Relaxed structures: SnPbGe3Si3

In SnPbGe3Si3, a fraction x of the Ge atoms was replaced by C. Every composition used one cell of 8 atoms with 3 of these sites, and the atoms and the lattice relaxed.

SnPbGe3Si3 (Pm), relaxed in PBEsol (our DFT code):
{"group": "Pm", "cell": {"a": 5.87, "b": 4.105, "c": 8.229, "beta": 90.28}, "sites": [["Ge", "1a", 0.7656, 0, 0.7268], ["Ge", "1b", 0.204, 0.5, 0.9941], ["Ge", "1b", 0.2621, 0.5, 0.5088], ["Pb", "1a", 0.494, 0, 0.9866], ["Si", "1a", 0.491, 0, 0.5127], ["Si", "1b", 0.0265, 0.5, 0.2614], ["Si", "1b", 0.9928, 0.5, 0.7382], ["Sn", "1a", 0.764, 0, 0.2712]]}

SnPbGe3Si3 (Pm), relaxed in SOGGA (VASP):
{"group": "Pm", "cell": {"a": 5.842, "b": 4.088, "c": 8.193, "beta": 90.27}, "sites": [["Ge", "1a", 0.7661, 0, 0.7263], ["Ge", "1b", 0.2037, 0.5, 0.9941], ["Ge", "1b", 0.2621, 0.5, 0.5092], ["Pb", "1a", 0.4943, 0, 0.9862], ["Si", "1a", 0.4901, 0, 0.5129], ["Si", "1b", 0.027, 0.5, 0.2616], ["Si", "1b", 0.9927, 0.5, 0.7381], ["Sn", "1a", 0.764, 0, 0.2716]]}

SnPbGe3Si3 (Pm), relaxed in optB88-vdW (VASP):
{"group": "Pm", "cell": {"a": 5.976, "b": 4.169, "c": 8.372, "beta": 90.31}, "sites": [["Ge", "1a", 0.7652, 0, 0.7265], ["Ge", "1b", 0.2031, 0.5, 0.9946], ["Ge", "1b", 0.2626, 0.5, 0.5086], ["Pb", "1a", 0.4949, 0, 0.9874], ["Si", "1a", 0.4921, 0, 0.5121], ["Si", "1b", 0.0252, 0.5, 0.2618], ["Si", "1b", 0.9931, 0.5, 0.738], ["Sn", "1a", 0.7638, 0, 0.2711]]}

SnPbGe3Si3 (Pm), relaxed in HSE12s (our DFT code):
{"group": "Pm", "cell": {"a": 5.855, "b": 4.119, "c": 8.231, "beta": 90.23}, "sites": [["Ge", "1a", 0.764, 0, 0.7289], ["Ge", "1b", 0.2072, 0.5, 0.9939], ["Ge", "1b", 0.2619, 0.5, 0.5081], ["Pb", "1a", 0.4923, 0, 0.9878], ["Si", "1a", 0.4923, 0, 0.5123], ["Si", "1b", 0.0251, 0.5, 0.2604], ["Si", "1b", 0.9926, 0.5, 0.7388], ["Sn", "1a", 0.7645, 0, 0.2699]]}

SnPbGe3Si3 (Pm), relaxed in LDA (CP2K):
{"group": "Pm", "cell": {"a": 5.757, "b": 4.059, "c": 8.112, "beta": 90.22}, "sites": [["Ge", "1a", 0.7632, 0, 0.7304], ["Ge", "1b", 0.2109, 0.5, 0.9941], ["Ge", "1b", 0.2611, 0.5, 0.5082], ["Pb", "1a", 0.4926, 0, 0.9877], ["Si", "1a", 0.4922, 0, 0.512], ["Si", "1b", 0.0246, 0.5, 0.2599], ["Si", "1b", 0.9929, 0.5, 0.7397], ["Sn", "1a", 0.7626, 0, 0.268]]}

SnPbGe2CSi3 (Pm), relaxed in SOGGA (VASP):
{"group": "Pm", "cell": {"a": 6.218, "b": 4.005, "c": 6.868, "beta": 93.59}, "sites": [["C", "1b", 0.1796, 0.5, 0.0015], ["Ge", "1a", 0.8081, 0, 0.7665], ["Ge", "1b", 0.2808, 0.5, 0.5141], ["Pb", "1a", 0.3843, 0, 0.9632], ["Si", "1a", 0.5046, 0, 0.5275], ["Si", "1b", 0.0233, 0.5, 0.7636], ["Si", "1b", 0.0409, 0.5, 0.2282], ["Sn", "1a", 0.7784, 0, 0.2353]]}

SnPbGe2CSi3 (Pm), relaxed in optB88-vdW (VASP):
{"group": "Pm", "cell": {"a": 6.385, "b": 4.076, "c": 7.015, "beta": 93.33}, "sites": [["C", "1b", 0.1704, 0.5, 0.0013], ["Ge", "1a", 0.8072, 0, 0.7644], ["Ge", "1b", 0.2808, 0.5, 0.5137], ["Pb", "1a", 0.3873, 0, 0.9666], ["Si", "1a", 0.5071, 0, 0.525], ["Si", "1b", 0.0242, 0.5, 0.7658], ["Si", "1b", 0.0425, 0.5, 0.2276], ["Sn", "1a", 0.7804, 0, 0.2357]]}

SnPbGe2CSi3 (Pm), relaxed in HSE06 (our DFT code):
{"group": "Pm", "cell": {"a": 6.351, "b": 4.047, "c": 6.814, "beta": 94.31}, "sites": [["C", "1b", 0.1769, 0.5, 0.0043], ["Ge", "1a", 0.8123, 0, 0.7643], ["Ge", "1b", 0.2813, 0.5, 0.5157], ["Pb", "1a", 0.3775, 0, 0.9654], ["Si", "1a", 0.5028, 0, 0.5283], ["Si", "1b", 0.0251, 0.5, 0.7639], ["Si", "1b", 0.039, 0.5, 0.2287], ["Sn", "1a", 0.7853, 0, 0.2294]]}

SnPbGe2CSi3 (Pm), relaxed in HSE12s (our DFT code):
{"group": "Pm", "cell": {"a": 6.329, "b": 4.045, "c": 6.814, "beta": 94.31}, "sites": [["C", "1b", 0.1779, 0.5, 0.0046], ["Ge", "1a", 0.8127, 0, 0.7636], ["Ge", "1b", 0.2807, 0.5, 0.5157], ["Pb", "1a", 0.3773, 0, 0.9652], ["Si", "1a", 0.5022, 0, 0.5288], ["Si", "1b", 0.0255, 0.5, 0.7648], ["Si", "1b", 0.0389, 0.5, 0.2281], ["Sn", "1a", 0.7848, 0, 0.2291]]}

SnPbGe2CSi3 (Pm), relaxed in LDA (CP2K):
{"group": "Pm", "cell": {"a": 6.092, "b": 3.982, "c": 6.877, "beta": 93.48}, "sites": [["C", "1b", 0.1832, 0.5, 0.0018], ["Ge", "1a", 0.8074, 0, 0.7628], ["Ge", "1b", 0.2769, 0.5, 0.5119], ["Pb", "1a", 0.3896, 0, 0.9673], ["Si", "1a", 0.5019, 0, 0.5269], ["Si", "1b", 0.0247, 0.5, 0.7663], ["Si", "1b", 0.038, 0.5, 0.2255], ["Sn", "1a", 0.7784, 0, 0.2374]]}

SnPbC3Si3 (Pm), unstable to distortion according to a learned potential, relaxed in PBEsol (our DFT code):
{"group": "Pm", "cell": {"a": 4.663, "b": 3.199, "c": 8.341, "beta": 97.05}, "sites": [["C", "1a", 0.7452, 0, 0.7163], ["C", "1b", 0.1769, 0.5, 0.9421], ["C", "1b", 0.2061, 0.5, 0.5716], ["Pb", "1a", 0.5482, 0, 0.966], ["Si", "1a", 0.4055, 0, 0.5792], ["Si", "1b", 0.1647, 0.5, 0.1596], ["Si", "1b", 0.9662, 0.5, 0.7358], ["Sn", "1a", 0.7872, 0, 0.3293]]}

SnPbC3Si3 (Pm), unstable to distortion according to a learned potential, relaxed in SOGGA (VASP):
{"group": "Pm", "cell": {"a": 4.595, "b": 3.199, "c": 8.288, "beta": 96.95}, "sites": [["C", "1a", 0.7438, 0, 0.7179], ["C", "1b", 0.1781, 0.5, 0.9443], ["C", "1b", 0.2022, 0.5, 0.5673], ["Pb", "1a", 0.5509, 0, 0.9664], ["Si", "1a", 0.4055, 0, 0.5743], ["Si", "1b", 0.1679, 0.5, 0.1642], ["Si", "1b", 0.9669, 0.5, 0.7363], ["Sn", "1a", 0.7846, 0, 0.3293]]}

SnPbC3Si3 (Pm), unstable to distortion according to a learned potential, relaxed in optB88-vdW (VASP):
{"group": "Pm", "cell": {"a": 4.873, "b": 3.204, "c": 8.552, "beta": 99.03}, "sites": [["C", "1a", 0.749, 0, 0.7042], ["C", "1b", 0.1677, 0.5, 0.9373], ["C", "1b", 0.2091, 0.5, 0.5829], ["Pb", "1a", 0.5493, 0, 0.9665], ["Si", "1a", 0.3992, 0, 0.593], ["Si", "1b", 0.1623, 0.5, 0.1487], ["Si", "1b", 0.9625, 0.5, 0.7325], ["Sn", "1a", 0.8008, 0, 0.3349]]}

SnPbC3Si3 (Pm), unstable to distortion according to a learned potential, relaxed in r2SCAN (our DFT code):
{"group": "Pm", "cell": {"a": 4.729, "b": 3.229, "c": 8.457, "beta": 92.06}, "sites": [["C", "1a", 0.7829, 0, 0.7206], ["C", "1b", 0.1644, 0.5, 0.9496], ["C", "1b", 0.2749, 0.5, 0.5964], ["Pb", "1a", 0.5165, 0, 0.9511], ["Si", "1a", 0.4593, 0, 0.5871], ["Si", "1b", 0.1253, 0.5, 0.1647], ["Si", "1b", 0.9952, 0.5, 0.7414], ["Sn", "1a", 0.6815, 0, 0.2891]]}

SnPbC3Si3 (Pm), unstable to distortion according to a learned potential, relaxed in HSE06 (our DFT code):
{"group": "Pm", "cell": {"a": 4.683, "b": 3.211, "c": 8.401, "beta": 94.18}, "sites": [["C", "1a", 0.7659, 0, 0.7228], ["C", "1b", 0.1761, 0.5, 0.9459], ["C", "1b", 0.2462, 0.5, 0.5857], ["Pb", "1a", 0.5279, 0, 0.9564], ["Si", "1a", 0.4333, 0, 0.5883], ["Si", "1b", 0.1379, 0.5, 0.1604], ["Si", "1b", 0.984, 0.5, 0.7391], ["Sn", "1a", 0.7287, 0, 0.3014]]}

SnPbC3Si3 (Pm), unstable to distortion according to a learned potential, relaxed in HSE12s (our DFT code):
{"group": "Pm", "cell": {"a": 4.682, "b": 3.206, "c": 8.409, "beta": 93.15}, "sites": [["C", "1a", 0.7729, 0, 0.7239], ["C", "1b", 0.1742, 0.5, 0.9473], ["C", "1b", 0.2591, 0.5, 0.5904], ["Pb", "1a", 0.5223, 0, 0.9531], ["Si", "1a", 0.4444, 0, 0.5892], ["Si", "1b", 0.1296, 0.5, 0.1611], ["Si", "1b", 0.99, 0.5, 0.7405], ["Sn", "1a", 0.7075, 0, 0.2947]]}

SnPbC3Si3 (Pm), unstable to distortion according to a learned potential, relaxed in LDA (CP2K):
{"group": "Pm", "cell": {"a": 4.639, "b": 3.205, "c": 8.14, "beta": 92.9}, "sites": [["C", "1a", 0.7704, 0, 0.7231], ["C", "1b", 0.1758, 0.5, 0.9515], ["C", "1b", 0.2586, 0.5, 0.5854], ["Pb", "1a", 0.514, 0, 0.954], ["Si", "1a", 0.4485, 0, 0.578], ["Si", "1b", 0.1379, 0.5, 0.1761], ["Si", "1b", 0.9866, 0.5, 0.7406], ["Sn", "1a", 0.7082, 0, 0.2913]]}
